Relaxed structures: In2O3

Hydrostatic pressure was applied to In2O3. The atoms and the lattice relaxed at each pressure.

In2O3 (P63/mmc), relaxed in LDA (our DFT code):
{"group": "P6_3/mmc", "cell": {"a": 3.488, "c": 12.356}, "sites": [["In", "2a", 0, 0, 0], ["In", "2c", "1/3", "2/3", 0.25], ["O", "2b", 0, 0, 0.25], ["O", "4f", "1/3", "2/3", 0.0773]]}

In2O3 (P63/mmc), relaxed in mBEEF (VASP):
{"group": "P6_3/mmc", "cell": {"a": 3.523, "c": 12.617}, "sites": [["In", "2a", 0, 0, 0], ["In", "2c", "1/3", "2/3", 0.25], ["O", "2b", 0, 0, 0.25], ["O", "4f", "1/3", "2/3", 0.0781]]}

In2O3 (P63/mmc), relaxed in TPSS (VASP):
{"group": "P6_3/mmc", "cell": {"a": 3.558, "c": 12.566}, "sites": [["In", "2a", 0, 0, 0], ["In", "2c", "1/3", "2/3", 0.25], ["O", "2b", 0, 0, 0.25], ["O", "4f", "1/3", "2/3", 0.0772]]}

In2O3 (P63/mmc), relaxed in LC-ωPBE+SOC (our DFT code):
{"group": "P6_3/mmc", "cell": {"a": 3.481, "c": 12.472}, "sites": [["In", "2a", 0, 0, 0], ["In", "2c", "1/3", "2/3", 0.25], ["O", "2b", 0, 0, 0.25], ["O", "4f", "1/3", "2/3", 0.0778]]}

In2O3 (P63/mmc), relaxed in BLYP (SIESTA):
{"group": "P6_3/mmc", "cell": {"a": 3.631, "c": 12.932}, "sites": [["In", "2a", 0, 0, 0], ["In", "2c", "1/3", "2/3", 0.25], ["O", "2b", 0, 0, 0.25], ["O", "4f", "1/3", "2/3", 0.0778]]}

In2O3 (P63/mmc), at 2 GPa, relaxed in HSE06 (our DFT code):
{"group": "P6_3/mmc", "cell": {"a": 3.495, "c": 12.47}, "sites": [["In", "2a", 0, 0, 0], ["In", "2c", "1/3", "2/3", 0.25], ["O", "2b", 0, 0, 0.25], ["O", "4f", "1/3", "2/3", 0.0777]]}

In2O3 (P63/mmc), at 2 GPa, relaxed in PBEsol (VASP):
{"group": "P6_3/mmc", "cell": {"a": 3.513, "c": 12.434}, "sites": [["In", "2a", 0, 0, 0], ["In", "2c", "1/3", "2/3", 0.25], ["O", "2b", 0, 0, 0.25], ["O", "4f", "1/3", "2/3", 0.0773]]}

In2O3 (P63/mmc), at 2 GPa, relaxed in r2SCAN (our DFT code):
{"group": "P6_3/mmc", "cell": {"a": 3.506, "c": 12.455}, "sites": [["In", "2a", 0, 0, 0], ["In", "2c", "1/3", "2/3", 0.25], ["O", "2b", 0, 0, 0.25], ["O", "4f", "1/3", "2/3", 0.0776]]}

In2O3 (P63/mmc), at 2 GPa, relaxed in LDA (our DFT code):
{"group": "P6_3/mmc", "cell": {"a": 3.478, "c": 12.288}, "sites": [["In", "2a", 0, 0, 0], ["In", "2c", "1/3", "2/3", 0.25], ["O", "2b", 0, 0, 0.25], ["O", "4f", "1/3", "2/3", 0.0772]]}

In2O3 (P63/mmc), at 2 GPa, relaxed in mBEEF (VASP):
{"group": "P6_3/mmc", "cell": {"a": 3.51, "c": 12.547}, "sites": [["In", "2a", 0, 0, 0], ["In", "2c", "1/3", "2/3", 0.25], ["O", "2b", 0, 0, 0.25], ["O", "4f", "1/3", "2/3", 0.078]]}

In2O3 (P63/mmc), at 2 GPa, relaxed in TPSS (VASP):
{"group": "P6_3/mmc", "cell": {"a": 3.546, "c": 12.487}, "sites": [["In", "2a", 0, 0, 0], ["In", "2c", "1/3", "2/3", 0.25], ["O", "2b", 0, 0, 0.25], ["O", "4f", "1/3", "2/3", 0.077]]}

In2O3 (P63/mmc), at 2 GPa, relaxed in LC-ωPBE+SOC (our DFT code):
{"group": "P6_3/mmc", "cell": {"a": 3.471, "c": 12.41}, "sites": [["In", "2a", 0, 0, 0], ["In", "2c", "1/3", "2/3", 0.25], ["O", "2b", 0, 0, 0.25], ["O", "4f", "1/3", "2/3", 0.0777]]}

In2O3 (P63/mmc), at 2 GPa, relaxed in BLYP (SIESTA):
{"group": "P6_3/mmc", "cell": {"a": 3.615, "c": 12.835}, "sites": [["In", "2a", 0, 0, 0], ["In", "2c", "1/3", "2/3", 0.25], ["O", "2b", 0, 0, 0.25], ["O", "4f", "1/3", "2/3", 0.0776]]}

In2O3 (P63/mmc), at 4 GPa, relaxed in HSE06 (our DFT code):
{"group": "P6_3/mmc", "cell": {"a": 3.485, "c": 12.404}, "sites": [["In", "2a", 0, 0, 0], ["In", "2c", "1/3", "2/3", 0.25], ["O", "2b", 0, 0, 0.25], ["O", "4f", "1/3", "2/3", 0.0776]]}

In2O3 (P63/mmc), at 4 GPa, relaxed in PBEsol (VASP):
{"group": "P6_3/mmc", "cell": {"a": 3.502, "c": 12.363}, "sites": [["In", "2a", 0, 0, 0], ["In", "2c", "1/3", "2/3", 0.25], ["O", "2b", 0, 0, 0.25], ["O", "4f", "1/3", "2/3", 0.0772]]}

In2O3 (P63/mmc), at 4 GPa, relaxed in r2SCAN (our DFT code):
{"group": "P6_3/mmc", "cell": {"a": 3.496, "c": 12.388}, "sites": [["In", "2a", 0, 0, 0], ["In", "2c", "1/3", "2/3", 0.25], ["O", "2b", 0, 0, 0.25], ["O", "4f", "1/3", "2/3", 0.0775]]}

In2O3 (P63/mmc), at 4 GPa, relaxed in LDA (our DFT code):
{"group": "P6_3/mmc", "cell": {"a": 3.468, "c": 12.224}, "sites": [["In", "2a", 0, 0, 0], ["In", "2c", "1/3", "2/3", 0.25], ["O", "2b", 0, 0, 0.25], ["O", "4f", "1/3", "2/3", 0.077]]}

In2O3 (P63/mmc), at 4 GPa, relaxed in mBEEF (VASP):
{"group": "P6_3/mmc", "cell": {"a": 3.499, "c": 12.48}, "sites": [["In", "2a", 0, 0, 0], ["In", "2c", "1/3", "2/3", 0.25], ["O", "2b", 0, 0, 0.25], ["O", "4f", "1/3", "2/3", 0.0779]]}

In2O3 (P63/mmc), at 4 GPa, relaxed in TPSS (VASP):
{"group": "P6_3/mmc", "cell": {"a": 3.535, "c": 12.414}, "sites": [["In", "2a", 0, 0, 0], ["In", "2c", "1/3", "2/3", 0.25], ["O", "2b", 0, 0, 0.25], ["O", "4f", "1/3", "2/3", 0.0769]]}

In2O3 (P63/mmc), at 4 GPa, relaxed in LC-ωPBE+SOC (our DFT code):
{"group": "P6_3/mmc", "cell": {"a": 3.462, "c": 12.349}, "sites": [["In", "2a", 0, 0, 0], ["In", "2c", "1/3", "2/3", 0.25], ["O", "2b", 0, 0, 0.25], ["O", "4f", "1/3", "2/3", 0.0776]]}

In2O3 (P63/mmc), at 4 GPa, relaxed in BLYP (SIESTA):
{"group": "P6_3/mmc", "cell": {"a": 3.602, "c": 12.744}, "sites": [["In", "2a", 0, 0, 0], ["In", "2c", "1/3", "2/3", 0.25], ["O", "2b", 0, 0, 0.25], ["O", "4f", "1/3", "2/3", 0.0775]]}

In2O3 (P63/mmc), at 6 GPa, relaxed in HSE06 (our DFT code):
{"group": "P6_3/mmc", "cell": {"a": 3.475, "c": 12.341}, "sites": [["In", "2a", 0, 0, 0], ["In", "2c", "1/3", "2/3", 0.25], ["O", "2b", 0, 0, 0.25], ["O", "4f", "1/3", "2/3", 0.0775]]}

In2O3 (P63/mmc), at 6 GPa, relaxed in PBEsol (VASP):
{"group": "P6_3/mmc", "cell": {"a": 3.492, "c": 12.296}, "sites": [["In", "2a", 0, 0, 0], ["In", "2c", "1/3", "2/3", 0.25], ["O", "2b", 0, 0, 0.25], ["O", "4f", "1/3", "2/3", 0.077]]}

In2O3 (P63/mmc), at 6 GPa, relaxed in r2SCAN (our DFT code):
{"group": "P6_3/mmc", "cell": {"a": 3.486, "c": 12.324}, "sites": [["In", "2a", 0, 0, 0], ["In", "2c", "1/3", "2/3", 0.25], ["O", "2b", 0, 0, 0.25], ["O", "4f", "1/3", "2/3", 0.0773]]}

In2O3 (P63/mmc), at 6 GPa, relaxed in LDA (our DFT code):
{"group": "P6_3/mmc", "cell": {"a": 3.458, "c": 12.163}, "sites": [["In", "2a", 0, 0, 0], ["In", "2c", "1/3", "2/3", 0.25], ["O", "2b", 0, 0, 0.25], ["O", "4f", "1/3", "2/3", 0.0769]]}

In2O3 (P63/mmc), at 6 GPa, relaxed in mBEEF (VASP):
{"group": "P6_3/mmc", "cell": {"a": 3.488, "c": 12.417}, "sites": [["In", "2a", 0, 0, 0], ["In", "2c", "1/3", "2/3", 0.25], ["O", "2b", 0, 0, 0.25], ["O", "4f", "1/3", "2/3", 0.0778]]}

In2O3 (P63/mmc), at 6 GPa, relaxed in TPSS (VASP):
{"group": "P6_3/mmc", "cell": {"a": 3.524, "c": 12.346}, "sites": [["In", "2a", 0, 0, 0], ["In", "2c", "1/3", "2/3", 0.25], ["O", "2b", 0, 0, 0.25], ["O", "4f", "1/3", "2/3", 0.0767]]}

In2O3 (P63/mmc), at 6 GPa, relaxed in LC-ωPBE+SOC (our DFT code):
{"group": "P6_3/mmc", "cell": {"a": 3.453, "c": 12.291}, "sites": [["In", "2a", 0, 0, 0], ["In", "2c", "1/3", "2/3", 0.25], ["O", "2b", 0, 0, 0.25], ["O", "4f", "1/3", "2/3", 0.0775]]}

In2O3 (P63/mmc), at 6 GPa, relaxed in BLYP (SIESTA):
{"group": "P6_3/mmc", "cell": {"a": 3.588, "c": 12.659}, "sites": [["In", "2a", 0, 0, 0], ["In", "2c", "1/3", "2/3", 0.25], ["O", "2b", 0, 0, 0.25], ["O", "4f", "1/3", "2/3", 0.0773]]}
